Computed properties of V2Ni5Pd5 (Pmmm)

V2Ni5Pd5 was built from NbNi5 (Cmmm) by making a 1 + 1 superlattice of Ni and Pd (100) planes, then replacing Nb by V.

How was it computed?
r2SCAN: meta-GGA DFT (VASP), gave the structure
PBEsol: plane-wave DFT (VASP), relaxed for itself
PET-OMat-S: machine-learned potential, relaxed for itself

Computing times, on virtual CPUs of a shared Intel Xeon server
Method | k-points | One run
r2SCAN (VASP) | 9×9×3 | 2.4 min on 16 CPUs
PBEsol (VASP) | 9×9×3 | 2 min on 4 CPUs
PET-OMat-S | n/a | under 1 s on 1 CPU
One run is the wall time to compute the 12-atom cell from scratch, at fixed geometry with those k-points, plus any analysis of its bands, orbitals and charges, which differs between methods.

The properties listed below are for a state with no moment on Ni. Optical values are for the mean permittivity over polarisations, from direct transitions, broadened by 0.1 eV or more, and lack excitons, local fields and phonons. They have a k-mesh of their own (12×12×4), which can leave them a few per cent off. Free electrons have Gaussian fillings of 0.2 eV here, and an assumed damping of 0.1 eV. In tests on known metals, the reflectance of orange or red light was typically 5 points off, but up to 30 in coloured ones such as copper and gold. In tests on known crystals, the index and extinction at 193 nm were typically 0.1 off, and at times 0.6.

What does the calculation predict?
Formation energy (eV/atom): r2SCAN gives −0.118, PBEsol gives −0.160, PET-OMat-S gives −0.153
Volume per atom (Å³): r2SCAN gives 12.73, PBEsol gives 12.49, PET-OMat-S gives 13.03
Reflectance at 589 nm (%): r2SCAN gives 71.8, PBEsol gives 72.3
Refractive index at 589 nm: r2SCAN gives 3.14, PBEsol gives 3.10
Extinction coefficient at 193 nm: r2SCAN gives 1.97, PBEsol gives 2.01
Bulk modulus (GPa): PET-OMat-S gives 181

It has no band gap in r2SCAN, and the states at the Fermi level are mainly Ni d, Pd d and V d.

What is known of its stability?
At 0 K, PET-OMat-S finds a vibration that is very soft or unstable.

Where are the atoms?
The crystal is orthorhombic (Pmmm). Its primitive cell in fractional coordinates:
a, b, c = 3.619, 3.788, 11.147 Å; α, β, γ = 90°, 90°, 90°
Pd 0 0.5 0.5
Pd 0 0 0.3322
Pd 0 0 0.6678
Pd 0 0.5 0.1605
Pd 0 0.5 0.8395
Ni 0.5 0.5 0
Ni 0.5 0 0.8513
Ni 0.5 0 0.1487
Ni 0.5 0.5 0.6678
Ni 0.5 0.5 0.3322
V 0 0 0
V 0.5 0 0.5